Relaxed structures: SnTe

In SnTe, one Sn atom in 16 was replaced by Si, P or Ir. All runs used one cell of 32 atoms, in which the atoms and the lattice relaxed.

Si substituting for Sn in SnTe (Fm-3m), 1 in 16, relaxed in r2SCAN (doubtful: the cells may differ in a second way, such as a distortion that only some of them made, so their differences needn't come from the stated change):
{"group": "R3m", "cell": {"a": 17.869, "c": 11.308}, "sites": [["Si", "3a", 0, 0, 0.0288], ["Sn", "9b", 0.0834, 0.1668, 0.6754], ["Sn", "9b", 0.1678, 0.3355, 0.3466], ["Sn", "9b", 0.1678, 0.0839, 0.3451], ["Sn", "18c", 0.086, 0.4182, 0.6753], ["Te", "3a", 0, 0, 0.4894], ["Te", "9b", 0.0776, 0.1553, 0.1487], ["Te", "9b", 0.166, 0.083, 0.8214], ["Te", "9b", 0.1669, 0.3337, 0.8213], ["Te", "18c", 0.0823, 0.4148, 0.1559]]}

Si substituting for Sn in SnTe (Fm-3m), 1 in 16, relaxed in PBEsol:
{"group": "R3m", "cell": {"a": 17.703, "c": 10.89}, "sites": [["Si", "3a", 0, 0, 0.0196], ["Sn", "9b", 0.083, 0.1661, 0.6681], ["Sn", "9b", 0.1674, 0.0837, 0.3351], ["Sn", "9b", 0.1683, 0.3367, 0.3423], ["Sn", "18c", 0.0001, 0.2489, 0.0006], ["Te", "3a", 0, 0, 0.4957], ["Te", "9b", 0.0783, 0.1567, 0.1544], ["Te", "9b", 0.1627, 0.0813, 0.8325], ["Te", "9b", 0.1667, 0.3333, 0.8291], ["Te", "18c", 0.0831, 0.4159, 0.1629]]}

Si substituting for Sn in SnTe (Fm-3m), 1 in 16, relaxed in r2SCAN+rVV10 (doubtful: the cells may differ in a second way, such as a distortion that only some of them made, so their differences needn't come from the stated change):
{"group": "R3m", "cell": {"a": 17.79, "c": 11.094}, "sites": [["Si", "3a", 0, 0, 0.0269], ["Sn", "9b", 0.0832, 0.1664, 0.6723], ["Sn", "9b", 0.1678, 0.0839, 0.3411], ["Sn", "9b", 0.1679, 0.3359, 0.3446], ["Sn", "18c", 0.0854, 0.4181, 0.6718], ["Te", "3a", 0, 0, 0.4921], ["Te", "9b", 0.078, 0.1561, 0.1514], ["Te", "9b", 0.1653, 0.0826, 0.8253], ["Te", "9b", 0.1668, 0.3336, 0.8247], ["Te", "18c", 0.0826, 0.4153, 0.1588]]}

P substituting for Sn in SnTe (Fm-3m), 1 in 16, relaxed in r2SCAN (doubtful: the cells may differ in a second way, such as a distortion that only some of them made, so their differences needn't come from the stated change):
{"group": "R3m", "cell": {"a": 17.908, "c": 11.243}, "sites": [["P", "3a", 0, 0, 0.935], ["Sn", "9b", 0.0015, 0.5007, 0.9891], ["Sn", "9b", 0.0846, 0.1693, 0.654], ["Sn", "9b", 0.1665, 0.0832, 0.3255], ["Sn", "18c", 0.0007, 0.2487, 0.9945], ["Te", "3a", 0, 0, 0.5103], ["Te", "9b", 0.0838, 0.1676, 0.1801], ["Te", "9b", 0.1579, 0.0789, 0.8456], ["Te", "9b", 0.1668, 0.3336, 0.843], ["Te", "18c", 0.0814, 0.4145, 0.1768]]}

P substituting for Sn in SnTe (Fm-3m), 1 in 16, relaxed in PBEsol:
{"group": "R3m", "cell": {"a": 17.717, "c": 10.886}, "sites": [["P", "3a", 0, 0, 0.9561], ["Sn", "9b", 0.0018, 0.5009, 0.9922], ["Sn", "9b", 0.0845, 0.169, 0.6615], ["Sn", "9b", 0.1665, 0.0833, 0.332], ["Sn", "18c", 0.0009, 0.2489, 0.0003], ["Te", "3a", 0, 0, 0.5049], ["Te", "9b", 0.083, 0.166, 0.1702], ["Te", "9b", 0.1547, 0.0774, 0.8438], ["Te", "9b", 0.167, 0.3341, 0.8358], ["Te", "18c", 0.0823, 0.4155, 0.1693]]}

P substituting for Sn in SnTe (Fm-3m), 1 in 16, relaxed in r2SCAN+rVV10 (doubtful: the cells may differ in a second way, such as a distortion that only some of them made, so their differences needn't come from the stated change):
{"group": "R3m", "cell": {"a": 17.818, "c": 11.048}, "sites": [["P", "3a", 0, 0, 0.9409], ["Sn", "9b", 0.0018, 0.5009, 0.9911], ["Sn", "9b", 0.0847, 0.1694, 0.6573], ["Sn", "9b", 0.1664, 0.0832, 0.3286], ["Sn", "18c", 0.0006, 0.2487, 0.9975], ["Te", "3a", 0, 0, 0.5079], ["Te", "9b", 0.0836, 0.1673, 0.1761], ["Te", "9b", 0.1572, 0.0786, 0.8437], ["Te", "9b", 0.1669, 0.3338, 0.8398], ["Te", "18c", 0.0819, 0.4149, 0.1736]]}

Ir substituting for Sn in SnTe (Fm-3m), 1 in 16, spin-polarized, relaxed in r2SCAN:
{"group": "Im-3m", "cell": {"a": 12.612}, "sites": [["Ir", "2a", 0, 0, 0], ["Sn", "6b", 0, 0, 0.5], ["Sn", "24h", 0, 0.2486, 0.2486], ["Te", "8c", 0.25, 0.25, 0.25], ["Te", "12d", 0, 0.25, 0.5], ["Te", "12e", 0, 0, 0.2203]]}

Ir substituting for Sn in SnTe (Fm-3m), 1 in 16, spin-polarized, relaxed in PBEsol:
{"group": "Im-3m", "cell": {"a": 12.455}, "sites": [["Ir", "2a", 0, 0, 0], ["Sn", "6b", 0, 0, 0.5], ["Sn", "24h", 0, 0.2489, 0.2489], ["Te", "8c", 0.25, 0.25, 0.25], ["Te", "12d", 0, 0.25, 0.5], ["Te", "12e", 0, 0, 0.2197]]}

Ir substituting for Sn in SnTe (Fm-3m), 1 in 16, spin-polarized, relaxed in r2SCAN+rVV10:
{"group": "Im-3m", "cell": {"a": 12.53}, "sites": [["Ir", "2a", 0, 0, 0], ["Sn", "6b", 0, 0, 0.5], ["Sn", "24h", 0, 0.2487, 0.2487], ["Te", "8c", 0.25, 0.25, 0.25], ["Te", "12d", 0, 0.25, 0.5], ["Te", "12e", 0, 0, 0.2211]]}
